Relaxed structures: La3Ga2Al2Cl

A uniaxial stress strained La3Ga2Al2Cl along [010]. Positive strain is tensile. Indices refer to the conventional cell of the ordered crystal (Cm). On the tetragonal axes of the simpler crystal in which Al and Ga aren't told apart, [010] is of the type <110>. The atoms and the rest of the lattice relaxed, so that the only stress is the imposed one.

La3Ga2Al2Cl (Cm), -0.8% uniaxial strain along [010], relaxed in PBEsol (VASP):
{"group": "Cm", "cell": {"a": 11.319, "b": 11.451, "c": 8.086, "beta": 134.29}, "sites": [["Al", "2a", 0.0507, 0.5, 0.2025], ["Al", "2a", 0.1596, 0, 0.2213], ["Al", "4b", 0.3005, 0.3609, 0.5012], ["Cl", "4b", 0.2501, 0.2497, 0.0015], ["Ga", "2a", 0.3467, 0.5, 0.7958], ["Ga", "2a", 0.441, 0, 0.7798], ["Ga", "4b", 0.2001, 0.1473, 0.5005], ["La", "2a", 0.1598, 0, 0.816], ["La", "2a", 0.339, 0.5, 0.1755], ["La", "4b", 0.0026, 0.34, 0.5034], ["La", "4b", 0.4984, 0.2501, 0.998]]}

La3Ga2Al2Cl (Cm), +0.8% uniaxial strain along [010], relaxed in PBEsol (VASP):
{"group": "Cm", "cell": {"a": 11.3, "b": 11.636, "c": 8.057, "beta": 134.4}, "sites": [["Al", "2a", 0.052, 0.5, 0.204], ["Al", "2a", 0.1601, 0, 0.2229], ["Al", "4b", 0.3005, 0.3599, 0.5012], ["Cl", "4b", 0.25, 0.2499, 0.0015], ["Ga", "2a", 0.3465, 0.5, 0.7943], ["Ga", "2a", 0.4401, 0, 0.7784], ["Ga", "4b", 0.2, 0.1478, 0.5005], ["La", "2a", 0.1593, 0, 0.8149], ["La", "2a", 0.3393, 0.5, 0.1762], ["La", "4b", 0.0024, 0.3397, 0.5032], ["La", "4b", 0.4983, 0.2501, 0.9982]]}

La3Ga2Al2Cl (Cm), +1.6% uniaxial strain along [010], relaxed in PBEsol (VASP):
{"group": "Cm", "cell": {"a": 11.289, "b": 11.728, "c": 8.042, "beta": 134.45}, "sites": [["Al", "2a", 0.0527, 0.5, 0.2049], ["Al", "2a", 0.1604, 0, 0.2237], ["Al", "4b", 0.3005, 0.3594, 0.5012], ["Cl", "4b", 0.25, 0.2499, 0.0015], ["Ga", "2a", 0.3464, 0.5, 0.7935], ["Ga", "2a", 0.4397, 0, 0.7776], ["Ga", "4b", 0.1999, 0.148, 0.5004], ["La", "2a", 0.159, 0, 0.8143], ["La", "2a", 0.3395, 0.5, 0.1767], ["La", "4b", 0.0024, 0.3395, 0.5032], ["La", "4b", 0.4983, 0.2501, 0.9983]]}

La3Ga2Al2Cl (Cm), +1.6% uniaxial strain along [010], other dimensions held, relaxed in PBEsol (VASP):
{"group": "Cm", "cell": {"a": 11.31, "b": 11.728, "c": 8.071, "beta": 134.35}, "sites": [["Al", "2a", 0.0525, 0.5, 0.2045], ["Al", "2a", 0.1601, 0, 0.2235], ["Al", "4b", 0.3004, 0.3597, 0.5012], ["Cl", "4b", 0.25, 0.25, 0.0014], ["Ga", "2a", 0.3467, 0.5, 0.794], ["Ga", "2a", 0.4398, 0, 0.778], ["Ga", "4b", 0.2001, 0.1479, 0.5005], ["La", "2a", 0.1592, 0, 0.8148], ["La", "2a", 0.3393, 0.5, 0.1762], ["La", "4b", 0.0024, 0.3396, 0.5032], ["La", "4b", 0.4983, 0.2501, 0.9982]]}
